Relaxed structures: Ti3Sn

Films of Ti3Sn with (10-11) faces were cut to different thicknesses. Each has the bulk's composition, and bare surfaces. The in-plane lattice was held at the bulk's, and all atoms relaxed.

The (10-11) surface of Ti3Sn (P63/mmc), 3.4 Å film, relaxed in r2SCAN:
8
Lattice="5.8885 0 0 -2.9443 6.9691 0 0 0 15.8517" pbc="T T F"
Ti -1.631 5.636 6.738
Ti 1.631 5.636 6.738
Sn 0 3.267 7.33
Ti 2.944 3.244 7.514
Ti 0 0.494 8.337
Sn 2.944 0.47 8.522
Ti -1.631 5.071 9.114
Ti 1.631 5.071 9.114

The (10-11) surface of Ti3Sn (P63/mmc), 3.4 Å film, relaxed in PBEsol:
8
Lattice="5.8391 0 0 -2.9195 6.905 0 0 0 15.8517" pbc="T T F"
Ti -1.615 5.61 6.754
Ti 1.615 5.61 6.754
Sn 0 3.22 7.317
Ti 2.92 3.217 7.486
Ti 0 0.486 8.365
Sn 2.92 0.484 8.535
Ti -1.615 4.998 9.098
Ti 1.615 4.998 9.098

The (10-11) surface of Ti3Sn (P63/mmc), 3.4 Å film, relaxed in r2SCAN+SOC:
8
Lattice="5.8879 0 0 -2.944 6.9684 0 0 0 15.8517" pbc="T T F"
Ti -1.629 5.634 6.738
Ti 1.629 5.634 6.738
Sn 0 3.267 7.335
Ti 2.944 3.242 7.516
Ti 0 0.496 8.335
Sn 2.944 0.471 8.517
Ti -1.629 5.072 9.114
Ti 1.629 5.072 9.114

The (10-11) surface of Ti3Sn (P63/mmc), 6.9 Å film, relaxed in r2SCAN:
16
Lattice="5.8885 0 0 -2.9443 6.9691 0 0 0 19.2951" pbc="T T F"
Ti -1.639 5.426 6.737
Ti 1.639 5.426 6.737
Sn 0 3.242 7.579
Ti 2.944 3.166 7.664
Sn 2.944 0.372 8.139
Ti 0 0.5 8.273
Ti -1.531 5.158 9.318
Ti 1.531 5.158 9.318
Ti 1.531 2.317 9.977
Ti 4.358 2.317 9.977
Ti 2.944 0.006 11.022
Sn 0 0.134 11.156
Ti 2.944 4.309 11.631
Sn 0 4.234 11.716
Ti 1.639 2.049 12.558
Ti 4.249 2.049 12.558

The (10-11) surface of Ti3Sn (P63/mmc), 6.9 Å film, relaxed in PBEsol:
16
Lattice="5.8391 0 0 -2.9195 6.905 0 0 0 19.2951" pbc="T T F"
Ti -1.62 5.395 6.769
Ti 1.62 5.395 6.769
Sn 0 3.214 7.587
Ti 2.92 3.161 7.742
Sn 2.92 0.388 8.143
Ti 0 0.507 8.297
Ti -1.508 5.12 9.326
Ti 1.508 5.12 9.326
Ti 1.508 2.286 9.969
Ti 4.332 2.286 9.969
Ti 0 6.899 10.998
Sn 0 0.114 11.152
Ti 2.92 4.246 11.553
Sn 0 4.192 11.708
Ti 1.62 2.012 12.527
Ti 4.219 2.012 12.527

The (10-11) surface of Ti3Sn (P63/mmc), 6.9 Å film, relaxed in r2SCAN+SOC:
16
Lattice="5.8879 0 0 -2.944 6.9684 0 0 0 19.2951" pbc="T T F"
Ti -1.637 5.427 6.737
Ti 1.637 5.427 6.737
Sn 0 3.246 7.583
Ti 2.944 3.164 7.664
Sn 2.944 0.373 8.14
Ti 0 0.502 8.27
Ti -1.532 5.161 9.321
Ti 1.532 5.161 9.321
Ti 1.532 2.314 9.975
Ti 4.356 2.314 9.975
Ti 2.944 0.004 11.025
Sn 0 0.133 11.155
Ti 2.944 4.31 11.631
Sn 0 4.229 11.712
Ti 1.637 2.047 12.558
Ti 4.251 2.047 12.558

The (10-11) surface of Ti3Sn (P63/mmc), 10.3 Å film, relaxed in r2SCAN:
24
Lattice="5.8885 0 0 -2.9443 6.9691 0 0 0 22.7385" pbc="T T F"
Ti -1.638 5.426 6.694
Ti 1.638 5.426 6.694
Sn 0 3.202 7.532
Ti 2.944 3.129 7.585
Sn 2.944 0.341 8.143
Ti 0 0.461 8.257
Ti -1.536 5.076 9.27
Ti 1.536 5.076 9.27
Ti 1.518 2.307 9.939
Ti 4.37 2.307 9.939
Ti 2.944 0.015 11.038
Sn 0 0.067 11.098
Sn 0 4.177 11.641
Ti 2.944 4.229 11.7
Ti 1.518 1.936 12.799
Ti 4.37 1.936 12.799
Ti -1.409 6.137 13.469
Ti 1.409 6.137 13.469
Ti 0 3.783 14.481
Sn 2.944 3.903 14.595
Sn 0 1.042 15.207
Ti 2.944 1.115 15.153
Ti -1.306 5.787 16.044
Ti 1.306 5.787 16.044

The (10-11) surface of Ti3Sn (P63/mmc), 10.3 Å film, relaxed in PBEsol:
24
Lattice="5.8391 0 0 -2.9195 6.905 0 0 0 22.7385" pbc="T T F"
Ti -1.621 5.39 6.744
Ti 1.621 5.39 6.744
Ti 2.92 3.108 7.637
Sn 0 3.174 7.56
Sn 2.92 0.346 8.179
Ti 0 0.464 8.293
Ti -1.525 5.032 9.294
Ti 1.525 5.032 9.294
Ti 1.511 2.283 9.949
Ti 4.328 2.283 9.949
Ti 2.92 0.026 11.056
Sn 0 0.066 11.107
Sn 0 4.139 11.631
Ti 2.92 4.179 11.683
Ti 1.511 1.922 12.789
Ti 4.328 1.922 12.789
Ti -1.394 6.078 13.445
Ti 1.394 6.078 13.445
Ti 0 3.741 14.445
Sn 2.92 3.859 14.56
Ti 2.92 1.097 15.101
Sn 0 1.031 15.179
Ti -1.299 5.72 15.994
Ti 1.299 5.72 15.994

The (10-11) surface of Ti3Sn (P63/mmc), 10.3 Å film, relaxed in r2SCAN+SOC:
24
Lattice="5.8879 0 0 -2.944 6.9684 0 0 0 22.7385" pbc="T T F"
Ti -1.635 5.429 6.695
Ti 1.635 5.429 6.695
Sn 0 3.204 7.533
Ti 2.944 3.132 7.587
Sn 2.944 0.344 8.144
Ti 0 0.463 8.256
Ti -1.536 5.078 9.271
Ti 1.536 5.078 9.271
Ti 1.519 2.306 9.939
Ti 4.369 2.306 9.939
Ti 2.944 0.015 11.04
Sn 0 0.067 11.098
Sn 0 4.176 11.64
Ti 2.944 4.228 11.699
Ti 1.519 1.938 12.799
Ti 4.369 1.938 12.799
Ti -1.408 6.134 13.468
Ti 1.408 6.134 13.468
Ti 0 3.781 14.483
Sn 2.944 3.9 14.595
Sn 0 1.039 15.206
Ti 2.944 1.112 15.152
Ti -1.308 5.783 16.044
Ti 1.308 5.783 16.044
